MnAg3 (P4/nmm)

MnAg3 was derived from TiAg3 (P4/nmm) by replacing Ti by Hf, then replacing Hf by Mn.

Structure relaxed by r2SCAN in the program VASP. Relaxed separately: PBEsol (VASP).

Computing times, on virtual CPUs of a shared Intel Xeon server
Method | k-points | One run
r2SCAN (VASP) | 12×12×2 | not given
r2SCAN (GPAW) | 12×12×2 | 5.3 min on 8 CPUs
PBEsol (VASP) | 12×12×2 | not given
MS-B86bl (VASP) | 12×12×2 | not given
One run is the wall time to compute the 8-atom cell from scratch, at fixed geometry with those k-points, plus any analysis of its bands, orbitals and charges, which differs between methods.

r2SCAN tends to overstate a metal's moments. The formation energy's elemental references include antiferromagnetic fcc Mn. The density of states is a broadened average over interpolated bands, and can be 20% or more from the value at the Fermi level itself. The spins were started parallel, and another order may lie lower.

The crystal is tetragonal (P4/nmm). Its primitive cell in fractional coordinates:
a, b, c = 2.903, 2.903, 15.959 Å; α, β, γ = 90°, 90°, 90°
Mn 0.5 0 0.0564
Mn 0 0.5 0.9436
Ag 0.5 0 0.3074
Ag 0 0.5 0.6926
Ag 0.5 0 0.5643
Ag 0 0.5 0.4357
Ag 0.5 0 0.8221
Ag 0 0.5 0.1779

Property | Method and value
Formation energy (eV/atom) | r2SCAN gives 0.044, PBEsol gives 0.168
Spin moment per atom (μB) | r2SCAN gives 0.97, PBEsol gives 0.83
Volume per atom (Å³) | r2SCAN gives 16.81, PBEsol gives 15.76
Density of states at E_F (states/eV per atom) | r2SCAN gives 0.44, PBEsol gives 0.46

It has no band gap in r2SCAN. The machine-learned potential MACE-MPA-0 has no result, as it relaxes the parent to another structure.

In r2SCAN it is unstable against its elements.